Relaxed structures: Ga3AlP4

One point defect at a time was put into Ga3AlP4: P vacancy (next to 4 Ga); P vacancy (next to 1 Al and 3 Ga); Al interstitial. The perfect cell has 32 atoms. Its lattice was held, and the atoms relaxed.

A neutral P vacancy (next to 4 Ga) in Ga3AlP4 (Amm2), 32-atom cell, spin-polarized, relaxed in PBE:
{"group": "Cmm2", "cell": {"a": 7.791, "b": 15.579, "c": 11.009}, "sites": [["Al", "4c", 0.25, 0.25, 0.501], ["Al", "4d", 0.2495, 0, 0.9999], ["Ga", "4c", 0.25, 0.25, 0.0028], ["Ga", "4d", 0.2376, 0.5, 0.4882], ["Ga", "4e", 0, 0.1233, 0.7466], ["Ga", "4e", 0, 0.1259, 0.2501], ["Ga", "4e", 0, 0.3746, 0.7503], ["Ga", "4e", 0, 0.3831, 0.2584], ["P", "2a", 0, 0, 0.3747], ["P", "2a", 0, 0, 0.8749], ["P", "2b", 0, 0.5, 0.8759], ["P", "4e", 0, 0.2486, 0.876], ["P", "4e", 0, 0.2529, 0.3767], ["P", "8f", 0.2474, 0.3763, 0.6219], ["P", "8f", 0.2478, 0.3767, 0.1281]]}

A neutral P vacancy (next to 1 Al and 3 Ga) in Ga3AlP4 (Amm2), 32-atom cell, spin-polarized, relaxed in PBE:
31
Lattice="-7.7908 0 0 3.8954 -7.7893 0 0 0 11.0088" pbc="T T T"
Al -3.895 -7.78 0.001
Ga 0 -3.903 0.005
P 0 -5.871 1.381
P -3.895 -5.824 1.394
P -3.895 -1.941 1.363
P 0 -1.942 1.377
Ga -1.943 -5.834 2.789
Ga 1.943 -5.834 2.789
Ga -5.834 -1.941 2.754
Ga -1.957 -1.941 2.754
P -1.921 -3.859 4.179
P 1.921 -3.859 4.179
P -5.864 -0.018 4.163
P -1.926 -0.018 4.163
Ga 0 -7.755 5.495
Al -3.895 -3.924 5.508
Al 0 -3.705 5.607
Ga 0 -0.215 5.612
P -3.895 -5.919 6.873
P 0 -5.754 6.88
P -3.895 -1.947 6.856
Ga -5.912 -1.959 8.135
Ga -1.879 -1.959 8.135
Ga -1.952 -5.844 8.258
Ga 1.952 -5.844 8.258
P -1.932 -3.881 9.604
P 1.932 -3.881 9.604
P -5.864 -0.025 9.6
P -1.927 -0.025 9.6
Ga -3.895 -3.875 10.983
Al -3.895 -0.023 10.965

A neutral Al interstitial in Ga3AlP4 (Amm2), 32-atom cell, relaxed in PBE:
33
Lattice="-7.7908 0 0 3.8954 -7.7893 0 0 0 11.0088" pbc="T T T"
Al 0 -7.729 0.054
Ga -3.895 -3.845 0.058
P 0 -1.893 1.197
P -3.895 -5.785 1.43
P 0 -5.795 1.417
P -3.895 -1.886 1.421
Ga -6.028 -1.9 2.681
Ga -1.763 -1.9 2.681
Ga -1.94 -5.79 2.783
Ga 1.94 -5.79 2.783
Ga -3.895 -1.858 4.119
P -1.955 -7.721 4.183
P 1.955 -7.721 4.183
P -1.928 -3.86 4.186
P 1.928 -3.86 4.186
Ga -3.895 -7.747 5.556
Al 0 -7.597 5.65
Al -3.895 -3.932 5.639
Al 0 -3.82 5.563
P 0 -1.891 6.935
P -3.895 -5.846 6.977
P 0 -5.697 6.995
P -3.895 -1.879 6.959
Ga -1.957 -5.785 8.335
Ga 1.957 -5.785 8.335
Ga -5.854 -1.884 8.317
Ga -1.937 -1.884 8.317
P -1.932 -7.727 9.694
P 1.932 -7.727 9.694
P -5.82 -3.837 9.677
P -1.97 -3.837 9.677
Al -3.895 -7.655 10.992
Ga 0 -3.923 10.972
